Relaxed structures: In2GaAlO6

Shear strain was applied to In2GaAlO6 between [0001] and [11-20]. The strain is the decrease of the right angle between them, in hundredths of a radian. Only the atoms relaxed in the strained cells.

In2GaAlO6 (P-6m2), +1.5% shear strain between [0001] and [11-20], relaxed in PBE (VASP):
{"group": "C2", "cell": {"a": 3.329, "b": 5.766, "c": 12.123, "beta": 90.86}, "sites": [["Al", "2a", 0, 0.3333, 0], ["Ga", "2b", 0, 0.6666, 0.5], ["In", "4c", 0.0014, 0, 0.2454], ["O", "2a", 0, 0, 0], ["O", "2b", 0, 0.9999, 0.5], ["O", "4c", 0.0002, 0.3333, 0.1557], ["O", "4c", 0.0025, 0.6667, 0.3349]]}

In2GaAlO6 (P-6m2), +3% shear strain between [0001] and [11-20], relaxed in PBE (VASP):
{"group": "C2", "cell": {"a": 3.329, "b": 5.766, "c": 12.124, "beta": 91.72}, "sites": [["Al", "2a", 0, 0.3334, 0], ["Ga", "2b", 0, 0.6665, 0.5], ["In", "4c", 0.0028, 0, 0.2454], ["O", "2a", 0, 0.0002, 0], ["O", "2b", 0, 0.9997, 0.5], ["O", "4c", 0.0005, 0.3333, 0.1557], ["O", "4c", 0.0051, 0.6668, 0.3349]]}

In2GaAlO6 (P-6m2), +4.5% shear strain between [0001] and [11-20], relaxed in PBE (VASP):
{"group": "C2", "cell": {"a": 3.33, "b": 5.766, "c": 12.126, "beta": 92.58}, "sites": [["Al", "2a", 0, 0.3335, 0], ["Ga", "2b", 0, 0.6662, 0.5], ["In", "4c", 0.0041, 0.0001, 0.2454], ["O", "2a", 0, 0.0005, 0], ["O", "2b", 0, 0.9993, 0.5], ["O", "4c", 0.0007, 0.3333, 0.1557], ["O", "4c", 0.0076, 0.6669, 0.335]]}
